Relaxed structures: Mg2SSe

Films of Mg2SSe with (11-20) faces were cut to different thicknesses. Each has the bulk's composition, and bare surfaces. The in-plane lattice was held at the bulk's, and all atoms relaxed.

The (11-20) surface of Mg2SSe (P3m1), 4.1 Å film, relaxed in PBE (VASP):
8
Lattice="6.6795 0 0 0 7.1876 0 0 0 15.0749" pbc="T T F"
Se 4.298 1.314 6.249
S 0.967 5.896 6.485
Mg 6.576 0.734 7.146
Mg 3.187 6.432 7.156
Mg 3.187 2.838 7.919
Mg 6.576 4.327 7.929
S 0.967 2.302 8.59
Se 4.298 4.907 8.826

The (11-20) surface of Mg2SSe (P3m1), 6.2 Å film, relaxed in PBE (VASP):
12
Lattice="6.6795 0 0 0 7.1876 0 0 0 17.1498" pbc="T T F"
Se 4.183 1.357 6.303
S 0.86 5.904 6.486
Mg 3.178 6.305 6.794
Mg 6.581 0.864 6.864
S 0.891 2.33 8.575
Mg 3.414 2.347 8.575
Mg 0.237 4.77 8.575
Se 4.261 4.819 8.575
Mg 6.581 0.864 10.286
Mg 3.178 6.305 10.355
S 0.86 5.904 10.663
Se 4.183 1.357 10.847

The (11-20) surface of Mg2SSe (P3m1), 8.3 Å film, relaxed in PBE (VASP):
16
Lattice="6.6795 0 0 0 7.1876 0 0 0 19.2246" pbc="T T F"
Se 4.178 1.334 6.227
S 0.849 5.931 6.505
Mg 3.149 6.343 6.906
Mg 6.516 0.842 6.996
Mg 3.367 2.389 8.407
Mg 0.193 4.747 8.504
S 0.883 2.348 8.614
Se 4.242 4.816 8.637
Se 4.242 1.223 10.587
S 0.883 5.941 10.611
Mg 0.193 1.153 10.721
Mg 3.367 5.983 10.818
Mg 6.516 4.436 12.229
Mg 3.149 2.749 12.318
S 0.849 2.337 12.72
Se 4.178 4.928 12.998

The (11-20) surface of Mg2SSe (P3m1), 10.4 Å film, relaxed in PBE (VASP):
20
Lattice="6.6795 0 0 0 7.1876 0 0 0 21.2995" pbc="T T F"
Se 4.154 1.354 6.245
S 0.818 5.933 6.528
Mg 3.129 6.342 6.838
Mg 6.497 0.853 6.984
Mg 3.359 2.372 8.459
Se 4.236 4.802 8.534
S 0.872 2.362 8.6
Mg 0.181 4.764 8.556
Mg 0.169 1.168 10.65
Se 4.222 1.217 10.65
S 0.873 5.958 10.65
Mg 3.349 5.969 10.65
S 0.872 2.362 12.699
Mg 0.181 4.764 12.743
Mg 3.359 2.372 12.84
Se 4.236 4.802 12.765
Mg 6.497 0.853 14.315
Mg 3.129 6.342 14.462
S 0.818 5.933 14.772
Se 4.154 1.354 15.054
